Relaxed structures: GaAlP2

The amount of Ni in GaAlP2 was varied, by putting it in place of one Al atom (site 1 of 2) in cells of 32 and 16 atoms. In each cell the atoms and the lattice relaxed.

GaAlP2 (Cm), relaxed in PBEsol (VASP):
{"group": "Cm", "cell": {"a": 12.792, "b": 3.858, "c": 6.679, "beta": 100.05}, "sites": [["Al", "2a", 0.0002, 0, 0], ["Al", "2a", 0.2499, 0, 0.7497], ["Ga", "2a", 0.2501, 0.5, 0.2509], ["Ga", "2a", 0.4998, 0, 0.4992], ["P", "2a", 0.187, 0.5, 0.5621], ["P", "2a", 0.188, 0, 0.0635], ["P", "2a", 0.4372, 0.5, 0.3127], ["P", "2a", 0.4378, 0, 0.8119]]}

GaAlP2 (Cm), relaxed in r2SCAN (GPAW):
{"group": "Cm", "cell": {"a": 12.854, "b": 3.877, "c": 6.71, "beta": 100.06}, "sites": [["Al", "2a", 0.2499, 0.5, 0.2502], ["Al", "2a", 0.4999, 0.5, 0.0004], ["Ga", "2a", 0.0001, 0.5, 0.5001], ["Ga", "2a", 0.2501, 0, 0.7496], ["P", "2a", 0.0624, 0, 0.6885], ["P", "2a", 0.0626, 0.5, 0.1866], ["P", "2a", 0.3122, 0, 0.4363], ["P", "2a", 0.3128, 0.5, 0.9384]]}

Ni substituting for Al (site 1 of 2) in GaAlP2 (Cm), 12.5% Ni, spin-polarized, relaxed in PBEsol (VASP):
32
Lattice="-5.2068 -1.9106 -6.5546 -6.3499 5.761 -0.0197 1.1452 7.6934 -6.5602" pbc="T T T"
P -9.81 9.625 -11.893
Al -7.47 9.62 -11.51
P -6.949 7.701 -10.242
Ga -4.622 7.706 -9.851
Ga -4.63 3.836 -9.821
P -4.056 5.774 -8.616
P -4.037 9.633 -8.625
P -4.141 1.955 -8.49
Ga -8.07 3.828 -8.197
Ga -1.744 5.777 -8.207
Ga -8.146 7.701 -8.204
P -7.365 1.941 -6.971
P -7.538 5.776 -6.991
P -1.168 7.701 -6.982
P -7.524 9.618 -6.996
Ni -5.192 1.893 -6.553
Al -5.22 5.746 -6.556
Al -5.204 9.616 -6.574
Al -5.202 -1.886 -6.542
P -4.677 0.096 -5.368
P -4.674 3.73 -5.432
P -4.638 7.688 -5.324
Al -2.356 3.83 -4.935
Al -8.706 5.776 -4.939
Al -2.315 7.69 -4.922
P -1.733 1.927 -3.688
P -8.083 3.856 -3.71
P -1.739 5.755 -3.707
Ga -5.76 3.844 -3.333
Ga -5.774 7.715 -3.253
P -5.182 5.757 -2.071
Ga -2.861 1.954 -1.631

Ni substituting for Al (site 1 of 2) in GaAlP2 (Cm), 25% Ni, relaxed in PBEsol (VASP):
16
Lattice="-6.3226 -1.9277 0.0132 1.17 3.8326 -6.5055 1.1508 -3.8147 -6.4983" pbc="T T T"
P -0.556 -1.905 -10.147
P -3.996 -1.92 -8.523
Ga -1.686 -1.932 -8.104
P -1.002 -3.826 -6.877
P -1.148 0.004 -6.908
Al -5.158 -1.921 -6.477
Ni -5.146 1.901 -6.496
P -4.629 -3.947 -5.359
P -4.652 0.096 -5.343
Al -2.294 -3.834 -4.892
Al -2.334 0.016 -4.883
P -1.737 -1.905 -3.652
Ga -5.721 -3.821 -3.242
Ga -5.721 -0.025 -3.242
P -5.237 -1.909 -1.887
Ga -2.878 -1.892 -1.594

Ni substituting for Al (site 1 of 2) in GaAlP2 (Cm), 25% Ni, relaxed in r2SCAN (GPAW):
16
Lattice="-6.3615 -1.9392 0.0135 1.1764 3.8592 -6.5416 1.1585 -3.8384 -6.5325" pbc="T T T"
Al -1.129 0 -11.453
P -0.57 -1.917 -10.213
P -4.027 -1.929 -8.564
Ga -1.696 -1.942 -8.146
P -1.014 -3.848 -6.901
P -1.15 0.005 -6.934
Al 1.167 0.009 -6.533
Ni -5.171 1.918 -6.523
P -4.645 -3.947 -5.389
P -4.669 0.077 -5.373
Al -2.346 0.017 -4.911
P -1.757 -1.915 -3.683
Ga -5.763 -3.848 -3.261
Ga -5.765 -0.02 -3.263
P -5.268 -1.919 -1.901
Ga -2.89 -1.906 -1.6
